Relaxed structures: ZrAgZnIn

In ZrAgZnIn, every Zr atom was replaced by Mn, Hf or Ta. Each began in the structure of ZrAgZnIn, and the atoms and the lattice relaxed within its symmetry.

ZrAgZnIn (P4mm), relaxed in PBEsol (our DFT code):
{"group": "P4mm", "cell": {"a": 3.103, "c": 7.59}, "sites": [["Ag", "1a", 0, 0, 0.5527], ["In", "1b", 0.5, 0.5, 0.2921], ["Zn", "1b", 0.5, 0.5, 0.7572], ["Zr", "1a", 0, 0, 0.0002]]}

ZrAgZnIn (P4mm), relaxed in LDA (GPAW):
{"group": "P4mm", "cell": {"a": 3.062, "c": 7.495}, "sites": [["Ag", "1a", 0, 0, 0.5532], ["In", "1b", 0.5, 0.5, 0.2928], ["Zn", "1b", 0.5, 0.5, 0.7566], ["Zr", "1a", 0, 0, 0.9997]]}

ZrAgZnIn (P4mm), relaxed in HSE06 (our DFT code):
{"group": "P4mm", "cell": {"a": 3.132, "c": 7.758}, "sites": [["Ag", "1a", 0, 0, 0.5506], ["In", "1b", 0.5, 0.5, 0.2906], ["Zn", "1b", 0.5, 0.5, 0.7586], ["Zr", "1a", 0, 0, 0.0024]]}

ZrAgZnIn (P4mm), relaxed in HISS (our DFT code):
{"group": "P4mm", "cell": {"a": 3.143, "c": 7.67}, "sites": [["Ag", "1a", 0, 0, 0.5492], ["In", "1b", 0.5, 0.5, 0.2906], ["Zn", "1b", 0.5, 0.5, 0.758], ["Zr", "1a", 0, 0, 0.0045]]}

MnAgZnIn (P4mm), spin-polarized, relaxed in PBEsol (our DFT code) (doubtful: it relaxed to a cell whose proportions differ from the given one's by over 8%):
{"group": "P4mm", "cell": {"a": 2.946, "c": 7.317}, "sites": [["Ag", "1a", 0, 0, 0.5529], ["In", "1b", 0.5, 0.5, 0.2578], ["Mn", "1a", 0, 0, 0.9995], ["Zn", "1b", 0.5, 0.5, 0.7921]]}

MnAgZnIn (P4mm), spin-polarized, relaxed in LDA (GPAW) (doubtful: it relaxed to a cell whose proportions differ from the given one's by over 8%):
{"group": "P4mm", "cell": {"a": 2.879, "c": 7.243}, "sites": [["Ag", "1a", 0, 0, 0.5537], ["In", "1b", 0.5, 0.5, 0.2543], ["Mn", "1a", 0, 0, 0.9992], ["Zn", "1b", 0.5, 0.5, 0.7951]]}

MnAgZnIn (P4mm), spin-polarized, relaxed in HSE06 (our DFT code):
{"group": "P4mm", "cell": {"a": 3.112, "c": 7.424}, "sites": [["Ag", "1a", 0, 0, 0.5534], ["In", "1b", 0.5, 0.5, 0.2744], ["Mn", "1a", 0, 0, 0.9979], ["Zn", "1b", 0.5, 0.5, 0.7766]]}

MnAgZnIn (P4mm), spin-polarized, relaxed in HISS (our DFT code):
{"group": "P4mm", "cell": {"a": 3.127, "c": 7.375}, "sites": [["Ag", "1a", 0, 0, 0.553], ["In", "1b", 0.5, 0.5, 0.2773], ["Mn", "1a", 0, 0, 0.998], ["Zn", "1b", 0.5, 0.5, 0.774]]}

HfAgZnIn (P4mm), relaxed in PBEsol (our DFT code):
{"group": "P4mm", "cell": {"a": 3.075, "c": 7.638}, "sites": [["Ag", "1a", 0, 0, 0.5527], ["Hf", "1a", 0, 0, 0.9994], ["In", "1b", 0.5, 0.5, 0.2892], ["Zn", "1b", 0.5, 0.5, 0.761]]}

HfAgZnIn (P4mm), relaxed in LDA (GPAW):
{"group": "P4mm", "cell": {"a": 3.036, "c": 7.538}, "sites": [["Ag", "1a", 0, 0, 0.5532], ["Hf", "1a", 0, 0, 0.9989], ["In", "1b", 0.5, 0.5, 0.2899], ["Zn", "1b", 0.5, 0.5, 0.7603]]}

HfAgZnIn (P4mm), relaxed in HSE06 (our DFT code):
{"group": "P4mm", "cell": {"a": 3.103, "c": 7.835}, "sites": [["Ag", "1a", 0, 0, 0.5506], ["Hf", "1a", 0, 0, 0.0018], ["In", "1b", 0.5, 0.5, 0.2883], ["Zn", "1b", 0.5, 0.5, 0.7617]]}

HfAgZnIn (P4mm), relaxed in HISS (our DFT code):
{"group": "P4mm", "cell": {"a": 3.103, "c": 7.776}, "sites": [["Ag", "1a", 0, 0, 0.5496], ["Hf", "1a", 0, 0, 0.003], ["In", "1b", 0.5, 0.5, 0.2881], ["Zn", "1b", 0.5, 0.5, 0.7617]]}

TaAgZnIn (P4mm), relaxed in PBEsol (our DFT code):
{"group": "P4mm", "cell": {"a": 2.954, "c": 7.814}, "sites": [["Ag", "1a", 0, 0, 0.551], ["In", "1b", 0.5, 0.5, 0.2806], ["Ta", "1a", 0, 0, 0.0008], ["Zn", "1b", 0.5, 0.5, 0.77]]}

TaAgZnIn (P4mm), relaxed in LDA (GPAW):
{"group": "P4mm", "cell": {"a": 2.924, "c": 7.699}, "sites": [["Ag", "1a", 0, 0, 0.5516], ["In", "1b", 0.5, 0.5, 0.2813], ["Ta", "1a", 0, 0, 0.0005], ["Zn", "1b", 0.5, 0.5, 0.769]]}

TaAgZnIn (P4mm), relaxed in HSE06 (our DFT code):
{"group": "P4mm", "cell": {"a": 2.983, "c": 7.928}, "sites": [["Ag", "1a", 0, 0, 0.5491], ["In", "1b", 0.5, 0.5, 0.2795], ["Ta", "1a", 0, 0, 0.0023], ["Zn", "1b", 0.5, 0.5, 0.7714]]}

TaAgZnIn (P4mm), relaxed in HISS (our DFT code):
{"group": "P4mm", "cell": {"a": 2.974, "c": 7.91}, "sites": [["Ag", "1a", 0, 0, 0.5488], ["In", "1b", 0.5, 0.5, 0.2796], ["Ta", "1a", 0, 0, 0.0023], ["Zn", "1b", 0.5, 0.5, 0.7716]]}

TaAgZnIn (P4mm), held on the lattice of ZrAgZnIn, relaxed in r2SCAN (our DFT code):
{"group": "P4mm", "cell": {"a": 3.132, "c": 7.667}, "sites": [["Ag", "1a", 0, 0, 0.5573], ["In", "1b", 0.5, 0.5, 0.2791], ["Ta", "1a", 0, 0, 0.9957], ["Zn", "1b", 0.5, 0.5, 0.7701]]}

TaAgZnIn (P4mm), held on the lattice of ZrAgZnIn, relaxed in PBEsol (our DFT code):
{"group": "P4mm", "cell": {"a": 3.103, "c": 7.59}, "sites": [["Ag", "1a", 0, 0, 0.5561], ["In", "1b", 0.5, 0.5, 0.2808], ["Ta", "1a", 0, 0, 0.9964], ["Zn", "1b", 0.5, 0.5, 0.769]]}

TaAgZnIn (P4mm), held on the lattice of ZrAgZnIn, relaxed in LDA (GPAW):
{"group": "P4mm", "cell": {"a": 3.061, "c": 7.5}, "sites": [["Ag", "1a", 0, 0, 0.5563], ["In", "1b", 0.5, 0.5, 0.2817], ["Ta", "1a", 0, 0, 0.9964], ["Zn", "1b", 0.5, 0.5, 0.7679]]}

TaAgZnIn (P4mm), held on the lattice of ZrAgZnIn, relaxed in HSE06 (our DFT code):
{"group": "P4mm", "cell": {"a": 3.136, "c": 7.742}, "sites": [["Ag", "1a", 0, 0, 0.5539], ["In", "1b", 0.5, 0.5, 0.2782], ["Ta", "1a", 0, 0, 0.9984], ["Zn", "1b", 0.5, 0.5, 0.7719]]}

TaAgZnIn (P4mm), held on the lattice of ZrAgZnIn, relaxed in HISS (our DFT code):
{"group": "P4mm", "cell": {"a": 3.142, "c": 7.672}, "sites": [["Ag", "1a", 0, 0, 0.5538], ["In", "1b", 0.5, 0.5, 0.2787], ["Ta", "1a", 0, 0, 0.9983], ["Zn", "1b", 0.5, 0.5, 0.7715]]}
